Relaxed structures: Ge2Sb2Te5

In Ge2Sb2Te5, every Te atom was replaced by S or Se. Each began in the structure of Ge2Sb2Te5, and the atoms and the lattice relaxed within its symmetry.

Ge2Sb2Te5 (Cm), relaxed in PBEsol (VASP):
{"group": "Cm", "cell": {"a": 13.371, "b": 6.01, "c": 9.426, "beta": 134.67}, "sites": [["Ge", "2a", 0.0851, 0, 0.3638], ["Ge", "2a", 0.4856, 0, 0.9863], ["Sb", "2a", 0.188, 0.5, 0.8018], ["Sb", "2a", 0.3163, 0, 0.2139], ["Te", "2a", 0.0025, 0, 0.002], ["Te", "2a", 0.1092, 0.5, 0.402], ["Te", "2a", 0.2055, 0, 0.8014], ["Te", "2a", 0.309, 0.5, 0.2184], ["Te", "2a", 0.3988, 0, 0.6104]]}

Ge2Sb2Te5 (Cm), relaxed in PBE (CP2K):
{"group": "Cm", "cell": {"a": 13.723, "b": 6.161, "c": 9.668, "beta": 133.45}, "sites": [["Ge", "2a", 0.0716, 0, 0.352], ["Ge", "2a", 0.4844, 0, 0.9727], ["Sb", "2a", 0.1789, 0.5, 0.7894], ["Sb", "2a", 0.3122, 0, 0.1996], ["Te", "2a", 0.0094, 0, 0.0156], ["Te", "2a", 0.1055, 0.5, 0.4101], ["Te", "2a", 0.218, 0, 0.8163], ["Te", "2a", 0.3119, 0.5, 0.221], ["Te", "2a", 0.408, 0, 0.6233]]}

Ge2Sb2S5 (Cm), unstable to distortion according to a learned potential, relaxed in PBE (CP2K):
{"group": "Cm", "cell": {"a": 12.787, "b": 5.547, "c": 9.051, "beta": 134.15}, "sites": [["Ge", "2a", 0.2177, 0.5, 0.7984], ["Ge", "2a", 0.4701, 0, 0.9519], ["S", "2a", 0.1287, 0.5, 0.4365], ["S", "2a", 0.2047, 0, 0.7822], ["S", "2a", 0.3214, 0.5, 0.2399], ["S", "2a", 0.406, 0, 0.6295], ["S", "2a", 0.4743, 0.5, 0.9875], ["Sb", "2a", 0.082, 0, 0.3923], ["Sb", "2a", 0.3951, 0.5, 0.5818]]}

Ge2Sb2Se5 (Cm), relaxed in PBE (CP2K):
{"group": "Cm", "cell": {"a": 12.957, "b": 5.781, "c": 9.112, "beta": 133.23}, "sites": [["Ge", "2a", 0.0746, 0, 0.3535], ["Ge", "2a", 0.4836, 0, 0.9742], ["Sb", "2a", 0.1796, 0.5, 0.7852], ["Sb", "2a", 0.3124, 0, 0.2139], ["Se", "2a", 0.0102, 0, 0.0198], ["Se", "2a", 0.0941, 0.5, 0.397], ["Se", "2a", 0.2228, 0, 0.8255], ["Se", "2a", 0.3088, 0.5, 0.2059], ["Se", "2a", 0.4139, 0, 0.625]]}
